Mo5SSe4Te5 (P3m1)

Mo5SSe4Te5 was built from Pt5SSe4Te5 (P3m1; itself made from PtSe2 by substitution) by replacing Pt by Mo.

r2SCAN+rVV10: meta-GGA DFT (VASP), gave the structure
HSE06: hybrid DFT (VASP), at the r2SCAN+rVV10 geometry
rev-vdW-DF2: plane-wave DFT (VASP), relaxed for itself

Computing times, on virtual CPUs of a shared AMD EPYC server
Method | k-points | One run
r2SCAN+rVV10 (VASP) | 9×9×1 | 3 min on 12 CPUs
rev-vdW-DF2 (VASP) | 9×9×1 | 2.3 min on 6 CPUs
HSE06 (VASP) | 10×10×1 | 36 min on 16 CPUs
One run is the wall time to compute the 15-atom cell from scratch, at fixed geometry with those k-points, plus any analysis of its bands, orbitals and charges, which differs between methods. HSE06 (VASP) takes its exact exchange from every second k-point along each axis.

The cell's proportions changed by 55% as it relaxed. A machine-learned potential finds that this structure, once disturbed, distorts and gains at least 135 meV per atom. The formation energy's elemental references include the S8 molecule. HSE06 tends to make a metal's bands too wide and its moments too large, so a GGA is often nearer to measurement. The density of states is a broadened average over interpolated bands, and can be 20% or more from the value at the Fermi level itself. A review of the runs doubts the density of states, as the average over energy may be far from the value at the Fermi level itself, and can even change the other way.

The crystal is trigonal (P3m1). Its primitive cell in POSCAR format:
Mo5SSe4Te5
1.0
-1.7091 -2.9603 0
3.4182 0 0
0 0 33.8697
S Se Te Mo
1 4 5 5
Direct
0 0 0.1592
0 0 0.3389
0.6667 0.3333 0.2499
0.6667 0.3333 0.4351
0.6667 0.3333 0.8586
0.6667 0.3333 0.0678
0 0 0.5334
0 0 0.7547
0.6667 0.3333 0.6443
0 0 0.957
0.3333 0.6667 0.0125
0.3333 0.6667 0.2013
0.3333 0.6667 0.387
0.3333 0.6667 0.5889
0.3333 0.6667 0.8113

Formation energy (eV/atom): r2SCAN+rVV10 gives −0.315, rev-vdW-DF2 gives −0.284
Volume per atom (Å³): r2SCAN+rVV10 gives 22.85, rev-vdW-DF2 gives 22.49
Density of states within 0.4 eV of E_F (states/eV per atom): r2SCAN+rVV10 gives 0.50, HSE06 gives 0.35, rev-vdW-DF2 gives 0.56

It has no band gap in r2SCAN+rVV10. It has none in HSE06 either.